Crystal record: SrMg2NiF8 (P2/m)

SrMg2NiF8 was built from SrCo2NiF8 (P2/m) by replacing Co by Mg.

Structure relaxed by PBEsol in our DFT code. Also run on that structure: the hybrid HSE06 (our DFT code). Relaxed separately: the machine-learned potential MACE-MPA-0.

Computing times, on virtual CPUs of a shared AMD EPYC server
Method | k-points | One run
PBEsol (our DFT code) | 7×5×7 | 2 min on 1 CPU
r2SCAN (VASP) | 7×5×7 | not given
HISS (our DFT code) | 7×5×7 | 94 s on 12 CPUs
HSE06 (our DFT code) | 7×5×7 | 80 s on 12 CPUs
MACE-MPA-0 | n/a | under 1 s on 1 CPU
PBEsol+DMFT (w2dynamics) | 8×8×6 | not given
One run is the wall time to compute the 12-atom cell from scratch, at fixed geometry with those k-points, plus any analysis of its bands, orbitals and charges, which differs between methods. DMFT's k-points and times are for primitive cells, which can have fewer atoms, and one run covers its bands and all the iterations of its loop.

The relaxed crystal lies within 0.1 Å of the higher symmetry Cmmm. In a test of crystals so near a higher symmetry, about one in twenty had stopped over 1 meV per atom short of its minimum. Bulk SrMg2NiF8 was computed with parallel spins. At its relaxed geometry under PBEsol, the lower of two antiparallel starts ends within 15 meV per magnetic atom, so the true order is left open.

The crystal is monoclinic, P2/m (No. 10), with a = 4.877 Å, b = 6.443 Å, c = 4.884 Å, β = 91.5°. Its sites are F 2m (0.329, 0, 0.665), 2n (0.298, 1/2, 0.698), 4o (0.214, 0.287, 0.210); Mg 2l (1/2, 0.265, 1/2); Ni 1b (0, 1/2, 0); Sr 1a (0, 0, 0). Sr has 6 F at 2.32 to 2.34 Å; Mg has 6 F at 1.97 to 2.07 Å; Ni has 6 F at 1.99 to 2.10 Å.

At 0 K, PBEsol finds no imaginary vibration at the zone centre.

Property | PBEsol | HSE06 | MACE-MPA-0
Band gap (eV) | 1.44 | 6.37 | n/a
Formation energy (eV/atom) | −3.080 | n/a | n/a
Spin moment per atom (μB) | 0.17 | 0.17 | n/a
Volume per atom (Å³) | 12.78 | n/a | 13.38
Bulk modulus (GPa) | 88 | n/a | 79
Shear modulus (GPa) | 34 | n/a | 35

In PBEsol the valence edge is mainly Ni d; the conduction edge is mainly Ni d. The hybrid HISS in our DFT code disagrees on the band gap, giving 7.97 eV. Dynamical mean-field theory (PBEsol+DMFT in w2dynamics; U = 8.9 eV and J = 0.93 eV on Ni d; a static U of 12 eV on F p) describes the paramagnet at 600 K. Such results depend on U and J, and a gap is typically 0.6 eV off. The paramagnet is an insulator, whose states are 91% Ni d just below the gap and 96% just above. It has a gap of about 7.6 eV and unscreened d moments of up to 1.9 μB.